Computed properties of HfZrS3Se (C2/m)

The starting structure is that of HfS2 (P-3m1), with 1/2 of the Hf replaced by Zr and 1/4 of the S replaced by Se in one ordered arrangement.

We optimised the atoms and lattice with plane-wave r2SCAN+D3(BJ) in our DFT code, keeping the symmetry. For comparison we relaxed it with the hybrid HSE06+D3 (VASP) and rVV10 (our DFT code).

Computing times, on virtual CPUs of a shared AMD EPYC server
Method | k-points | One run
r2SCAN+D3(BJ) (our DFT code) | 7×4×7 | 2.4 min on 1 CPU
r2SCAN+D3(BJ) (GPAW) | 7×4×7 | not given
rVV10 (our DFT code) | 7×4×7 | 1.8 min on 1 CPU
r2SCAN+rVV10 (VASP) | 7×4×7 | not given
MGGAC (VASP) | 7×4×7 | not given
HSE06+D3 (VASP) | 4×3×4 | not given
HSEsol (our DFT code) | 4×3×4 | 86 s on 2 CPUs
One run is the wall time to compute the 12-atom cell from scratch, at fixed geometry with those k-points, plus any analysis of its bands, orbitals and charges, which differs between methods. Semilocal runs correct the energies, forces and stresses of HSE06+D3 (VASP) and HSEsol (our DFT code) for a coarse k-mesh, and a single run's time leaves them out.

The formation energy's elemental references include the S8 molecule. HSE06+D3 (VASP): In tests on layered crystals, this functional mostly had a layer's own lattice within 1%, but put the layers 2 to 3% too far apart. The HSE06+D3 k-mesh is coarse, which can put its gap about 0.05 eV off.

The crystal is monoclinic (C2/m). Its primitive cell in extended XYZ format, in Å:
12
Lattice="0 3.6782 0 -1.5831 0 6.1714 12.341 -1.8391 -0.0362" pbc="T T T"
S 6.811 0 4.039
S 3.947 1.839 2.096
S 0.91 0 2.406
S 10.621 0 0.602
S 0.137 1.839 5.533
S 9.848 1.839 3.73
Se 7.437 1.839 0.891
Se 3.321 0 5.244
Zr 2.01 1.839 3.793
Zr 8.748 0 2.342
Hf 2.827 0 0.744
Hf 7.931 1.839 5.391

Property | r2SCAN+D3(BJ) | HSE06+D3 | rVV10
Band gap (eV) | 1.04 | 1.47 | 0.67
Formation energy (eV/atom) | −1.805 | n/a | −1.598
Volume per atom (Å³) | 23.33 | 23.76 | 23.73
Bulk modulus (GPa) | n/a | n/a | 38
Harmonic-mean electron mass (m_e) | n/a | n/a | 0.568

In r2SCAN+D3(BJ) the gap is indirect; the valence edge is mainly S p and Se p; the conduction edge is mainly Zr d and Hf d.

At 0 K, rVV10 finds no imaginary vibration at the zone centre.